Relaxed structures: TaFeGe

The amount of Al in TaFeGe was varied, by putting it in place of one Ge atom (next to 6 Fe and 3 Ta) in cells of 27 and 18 atoms. In each cell the atoms and the lattice relaxed.

Al substituting for Ge (next to 6 Fe and 3 Ta) in TaFeGe (P-62m), 11.1% Al, spin-polarized, relaxed in r2SCAN (doubtful: the cells may be in different spin or electronic states, so their differences needn't come from the stated change):
{"group": "R3m", "cell": {"a": 11.4, "c": 10.252}, "sites": [["Al", "3a", 0, 0, 0.9993], ["Fe", "9b", 0.1708, 0.0854, 0.5005], ["Fe", "9b", 0.172, 0.086, 0.1669], ["Fe", "9b", 0.1728, 0.0864, 0.8326], ["Ge", "3a", 0, 0, 0.3321], ["Ge", "3a", 0, 0, 0.6686], ["Ge", "18c", 0.0005, 0.3337, 0.1667], ["Ta", "9b", 0.0619, 0.531, 0.6664], ["Ta", "9b", 0.062, 0.531, 0.3337], ["Ta", "9b", 0.0633, 0.5317, 0.9999]]}

Al substituting for Ge (next to 6 Fe and 3 Ta) in TaFeGe (P-62m), 11.1% Al, spin-polarized, relaxed in PBEsol:
{"group": "R3m", "cell": {"a": 11.18, "c": 10.422}, "sites": [["Al", "3a", 0, 0, 0.9997], ["Fe", "9b", 0.1685, 0.0842, 0.5007], ["Fe", "9b", 0.1695, 0.0847, 0.1673], ["Fe", "9b", 0.1701, 0.085, 0.8328], ["Ge", "3a", 0, 0, 0.3329], ["Ge", "3a", 0, 0, 0.6682], ["Ge", "18c", 0.0006, 0.3338, 0.1664], ["Ta", "9b", 0.0592, 0.5296, 0.3336], ["Ta", "9b", 0.0593, 0.5296, 0.6659], ["Ta", "9b", 0.0607, 0.5304, 0.9998]]}

Al substituting for Ge (next to 6 Fe and 3 Ta) in TaFeGe (P-62m), 16.7% Al, spin-polarized, relaxed in r2SCAN (doubtful: the cells may be in different spin or electronic states, so their differences needn't come from the stated change):
{"group": "P-62m", "cell": {"a": 6.585, "c": 6.836}, "sites": [["Al", "1a", 0, 0, 0], ["Fe", "6i", 0, 0.2584, 0.2517], ["Ge", "1b", 0, 0, 0.5], ["Ge", "4h", "1/3", "2/3", 0.251], ["Ta", "3f", 0, 0.5898, 0], ["Ta", "3g", 0, 0.5956, 0.5]]}

Al substituting for Ge (next to 6 Fe and 3 Ta) in TaFeGe (P-62m), 16.7% Al, spin-polarized, relaxed in PBEsol:
{"group": "P-62m", "cell": {"a": 6.462, "c": 6.935}, "sites": [["Al", "1a", 0, 0, 0], ["Fe", "6i", 0, 0.2544, 0.2515], ["Ge", "1b", 0, 0, 0.5], ["Ge", "4h", "1/3", "2/3", 0.2509], ["Ta", "3f", 0, 0.5865, 0], ["Ta", "3g", 0, 0.5919, 0.5]]}
